Relaxed structures: LaB2C

In LaB2C, one La atom in 6 (3-fold site) was replaced by Sc, Y or Ta. All runs used one cell of 24 atoms, in which the atoms and the lattice relaxed.

LaB2C (R-3m), relaxed in r2SCAN:
{"group": "R-3m", "cell": {"a": 6.715, "c": 11.953}, "sites": [["B", "18g", 0, 0.2778, 0.5], ["C", "9d", 0, 0.5, 0.5], ["La", "3a", 0, 0, 0], ["La", "6c", 0, 0, 0.3098]]}

LaB2C (R-3m), relaxed in HISS:
{"group": "R-3m", "cell": {"a": 6.696, "c": 11.856}, "sites": [["B", "18g", 0, 0.2789, 0.5], ["C", "9d", 0, 0.5, 0.5], ["La", "3a", 0, 0, 0], ["La", "6c", 0, 0, 0.3094]]}

Sc substituting for La (3-fold site) in LaB2C (R-3m), 1 in 6, relaxed in r2SCAN:
{"group": "R3m", "cell": {"a": 6.666, "c": 23.362}, "sites": [["B", "18c", 0.0575, 0.388, 0.415], ["B", "18c", 0.0589, 0.3917, 0.9194], ["C", "9b", 0.1677, 0.3354, 0.5845], ["C", "9b", 0.173, 0.3459, 0.0793], ["La", "3a", 0, 0, 0.1528], ["La", "3a", 0, 0, 0.4992], ["La", "3a", 0, 0, 0.6549], ["La", "3a", 0, 0, 0.8447], ["La", "3a", 0, 0, 0.9994], ["Sc", "3a", 0, 0, 0.3512]]}

Sc substituting for La (3-fold site) in LaB2C (R-3m), 1 in 6, relaxed in PBEsol:
{"group": "R3m", "cell": {"a": 6.619, "c": 22.994}, "sites": [["B", "18c", 0.0005, 0.2737, 0.747], ["B", "18c", 0.0023, 0.2771, 0.2516], ["C", "9b", 0.0022, 0.5011, 0.7488], ["C", "9b", 0.0126, 0.5063, 0.2541], ["La", "3a", 0, 0, 0.0003], ["La", "3a", 0, 0, 0.1556], ["La", "3a", 0, 0, 0.345], ["La", "3a", 0, 0, 0.5011], ["La", "3a", 0, 0, 0.8472], ["Sc", "3a", 0, 0, 0.6503]]}

Sc substituting for La (3-fold site) in LaB2C (R-3m), 1 in 6, relaxed in HISS:
{"group": "R3m", "cell": {"a": 6.644, "c": 23.199}, "sites": [["B", "18c", 0.0568, 0.387, 0.4149], ["B", "18c", 0.0577, 0.3905, 0.9192], ["C", "9b", 0.1676, 0.3352, 0.5845], ["C", "9b", 0.1729, 0.3458, 0.0795], ["La", "3a", 0, 0, 0.1525], ["La", "3a", 0, 0, 0.4994], ["La", "3a", 0, 0, 0.6549], ["La", "3a", 0, 0, 0.8449], ["La", "3a", 0, 0, 0.9994], ["Sc", "3a", 0, 0, 0.352]]}

Sc substituting for La (3-fold site) in LaB2C (R-3m), 1 in 6, relaxed in HSE06:
{"group": "R3m", "cell": {"a": 6.651, "c": 23.186}, "sites": [["B", "18c", 0.0574, 0.3879, 0.415], ["B", "18c", 0.0585, 0.3913, 0.9194], ["C", "9b", 0.1676, 0.3351, 0.5845], ["C", "9b", 0.1729, 0.3458, 0.0794], ["La", "3a", 0, 0, 0.1525], ["La", "3a", 0, 0, 0.4991], ["La", "3a", 0, 0, 0.6548], ["La", "3a", 0, 0, 0.8449], ["La", "3a", 0, 0, 0.9994], ["Sc", "3a", 0, 0, 0.3512]]}

Y substituting for La (3-fold site) in LaB2C (R-3m), 1 in 6, relaxed in r2SCAN:
{"group": "R3m", "cell": {"a": 6.695, "c": 23.521}, "sites": [["B", "18c", 0.0006, 0.2765, 0.7479], ["B", "18c", 0.0023, 0.279, 0.2511], ["C", "9b", 0.001, 0.5005, 0.7493], ["C", "9b", 0.0059, 0.503, 0.2522], ["La", "3a", 0, 0, 0.0003], ["La", "3a", 0, 0, 0.1553], ["La", "3a", 0, 0, 0.3449], ["La", "3a", 0, 0, 0.5007], ["La", "3a", 0, 0, 0.8464], ["Y", "3a", 0, 0, 0.6538]]}

Y substituting for La (3-fold site) in LaB2C (R-3m), 1 in 6, relaxed in PBEsol:
{"group": "R3m", "cell": {"a": 6.645, "c": 23.175}, "sites": [["B", "18c", 0.0005, 0.2752, 0.7478], ["B", "18c", 0.0018, 0.2772, 0.2511], ["C", "9b", 0.0011, 0.5005, 0.7493], ["C", "9b", 0.0059, 0.503, 0.2523], ["La", "3a", 0, 0, 0.0002], ["La", "3a", 0, 0, 0.1555], ["La", "3a", 0, 0, 0.3448], ["La", "3a", 0, 0, 0.5008], ["La", "3a", 0, 0, 0.8462], ["Y", "3a", 0, 0, 0.6543]]}

Y substituting for La (3-fold site) in LaB2C (R-3m), 1 in 6, relaxed in HISS:
{"group": "R3m", "cell": {"a": 6.672, "c": 23.349}, "sites": [["B", "18c", 0.0005, 0.2776, 0.748], ["B", "18c", 0.0025, 0.2801, 0.2511], ["C", "9b", 0.0009, 0.5004, 0.7493], ["C", "9b", 0.0059, 0.503, 0.2522], ["La", "3a", 0, 0, 0.0004], ["La", "3a", 0, 0, 0.1551], ["La", "3a", 0, 0, 0.345], ["La", "3a", 0, 0, 0.5007], ["La", "3a", 0, 0, 0.8466], ["Y", "3a", 0, 0, 0.6536]]}

Y substituting for La (3-fold site) in LaB2C (R-3m), 1 in 6, relaxed in HSE06:
{"group": "R3m", "cell": {"a": 6.679, "c": 23.349}, "sites": [["B", "18c", 0.0005, 0.2768, 0.748], ["B", "18c", 0.0023, 0.2791, 0.2511], ["C", "9b", 0.0008, 0.5004, 0.7493], ["C", "9b", 0.0059, 0.503, 0.2522], ["La", "3a", 0, 0, 0.0003], ["La", "3a", 0, 0, 0.155], ["La", "3a", 0, 0, 0.3451], ["La", "3a", 0, 0, 0.5008], ["La", "3a", 0, 0, 0.8466], ["Y", "3a", 0, 0, 0.6537]]}

Ta substituting for La (3-fold site) in LaB2C (R-3m), 1 in 6, relaxed in r2SCAN:
{"group": "R3m", "cell": {"a": 6.642, "c": 23.078}, "sites": [["B", "18c", 0.059, 0.3916, 0.4144], ["B", "18c", 0.0604, 0.3936, 0.9212], ["C", "9b", 0.1686, 0.3373, 0.5849], ["C", "9b", 0.182, 0.3641, 0.0768], ["La", "3a", 0, 0, 0.1519], ["La", "3a", 0, 0, 0.4989], ["La", "3a", 0, 0, 0.6544], ["La", "3a", 0, 0, 0.8443], ["La", "3a", 0, 0, 0.9983], ["Ta", "3a", 0, 0, 0.3535]]}

Ta substituting for La (3-fold site) in LaB2C (R-3m), 1 in 6, relaxed in PBEsol:
{"group": "R3m", "cell": {"a": 6.601, "c": 22.63}, "sites": [["B", "18c", 0.0594, 0.392, 0.4145], ["B", "18c", 0.0614, 0.3945, 0.9221], ["C", "9b", 0.1688, 0.3376, 0.585], ["C", "9b", 0.1815, 0.3631, 0.0763], ["La", "3a", 0, 0, 0.1518], ["La", "3a", 0, 0, 0.4979], ["La", "3a", 0, 0, 0.6546], ["La", "3a", 0, 0, 0.8439], ["La", "3a", 0, 0, 0.999], ["Ta", "3a", 0, 0, 0.3494]]}

Ta substituting for La (3-fold site) in LaB2C (R-3m), 1 in 6, relaxed in HISS:
{"group": "R3m", "cell": {"a": 6.616, "c": 22.945}, "sites": [["B", "18c", 0.0001, 0.2739, 0.7458], ["B", "18c", 0.0013, 0.2754, 0.2529], ["C", "9b", 0.0046, 0.5023, 0.7485], ["C", "9b", 0.0326, 0.5163, 0.2554], ["La", "3a", 0, 0, 0.0021], ["La", "3a", 0, 0, 0.1552], ["La", "3a", 0, 0, 0.346], ["La", "3a", 0, 0, 0.5004], ["La", "3a", 0, 0, 0.848], ["Ta", "3a", 0, 0, 0.6446]]}

Ta substituting for La (3-fold site) in LaB2C (R-3m), 1 in 6, relaxed in HSE06:
{"group": "R3m", "cell": {"a": 6.626, "c": 22.902}, "sites": [["B", "18c", 0.0593, 0.3916, 0.414], ["B", "18c", 0.0601, 0.3934, 0.9212], ["C", "9b", 0.1689, 0.3378, 0.5849], ["C", "9b", 0.1823, 0.3647, 0.0775], ["La", "3a", 0, 0, 0.1519], ["La", "3a", 0, 0, 0.499], ["La", "3a", 0, 0, 0.6541], ["La", "3a", 0, 0, 0.8446], ["La", "3a", 0, 0, 0.9982], ["Ta", "3a", 0, 0, 0.3538]]}
